Relaxed structures: CdO

One point defect at a time was put into CdO: O vacancy; Cd vacancy; Cu interstitial. The perfect cell has 32 atoms. Its lattice was held, and the atoms relaxed.

A neutral O vacancy in CdO (Fm-3m), 32-atom cell, relaxed in r2SCAN (VASP):
{"group": "Im-3m", "cell": {"a": 9.449}, "sites": [["Cd", "8c", 0.25, 0.25, 0.25], ["Cd", "12d", 0, 0.25, 0.5], ["Cd", "12e", 0, 0, 0.2477], ["O", "6b", 0, 0, 0.5], ["O", "24h", 0, 0.2491, 0.2491]]}

A neutral Cd vacancy in CdO (Fm-3m), 32-atom cell, relaxed in PBE (Quantum ESPRESSO):
{"group": "Im-3m", "cell": {"a": 9.558}, "sites": [["Cd", "6b", 0, 0, 0.5], ["Cd", "24h", 0, 0.2463, 0.2463], ["O", "8c", 0.25, 0.25, 0.25], ["O", "12d", 0, 0.25, 0.5], ["O", "12e", 0, 0, 0.269]]}

A neutral Cu interstitial in CdO (Fm-3m), 32-atom cell, relaxed in r2SCAN (VASP):
{"group": "I-43m", "cell": {"a": 9.449}, "sites": [["Cd", "8c", 0.1477, 0.1477, 0.1477], ["Cd", "24g", 0.1203, 0.1203, 0.6278], ["Cu", "2a", 0, 0, 0], ["O", "8c", 0.1265, 0.1265, 0.8735], ["O", "24g", 0.1169, 0.3724, 0.6276]]}
